CoMnV2O7 (C2)

CoMnV2O7 was derived from CrMnV2O7 (C2; itself made from Mn2V2O7 by substitution) by replacing Cr by Co.

We optimised the atoms and lattice with plane-wave PBEsol in Quantum ESPRESSO, keeping the symmetry. For comparison we relaxed it with the machine-learned potential SevenNet-l3i5.

Computing times, on virtual CPUs of a shared server
Method | k-points | One run
PBEsol (Quantum ESPRESSO) | 6×6×6 | 2.3 min on 16 CPUs
HSE06 (VASP) | 3×3×3 | not given
SevenNet-l3i5 | n/a | 1 s on 1 CPU
One run is the wall time to compute the 11-atom cell from scratch, at fixed geometry with those k-points, plus any analysis of its bands, orbitals and charges, which differs between methods.

The density of states is a broadened average over interpolated bands, and can be 20% or more from the value at the Fermi level itself. PBEsol often misses the gap of magnetic compounds like this one. The formation energy's elemental references include antiferromagnetic fcc Mn. The spins were started parallel, and another order may lie lower.

The crystal is monoclinic, C2 (No. 5), with a = 6.218 Å, b = 8.449 Å, c = 5.025 Å, β = 102.7°. Its sites are O 2b (0, 0.453, 1/2), 4c (0.188, 0.671, 0.232), 4c (0.234, 0.336, 0.166), 4c (0.070, 0.013, 0.277); V 4c (0.243, 0.497, 0.392); Co 2a (0, 0.825, 0); Mn 2a (0, 0.189, 0).

Property | Method and value
Formation energy (eV/atom) | PBEsol gives −1.930
Spin moment per atom (μB) | PBEsol gives 0.70
Volume per atom (Å³) | PBEsol gives 11.71, SevenNet-l3i5 gives 12.82
Bulk modulus (GPa) | SevenNet-l3i5 gives 99
Density of states within 0.4 eV of E_F (states/eV per atom) | PBEsol gives 0.50

It has no band gap in PBEsol, and the states at the Fermi level are mainly Co d. Local-orbital LDA in the program SIESTA disagrees on the volume per atom, giving 10.81 Å³.

At 0 K, SevenNet-l3i5 finds no imaginary vibration at the zone centre.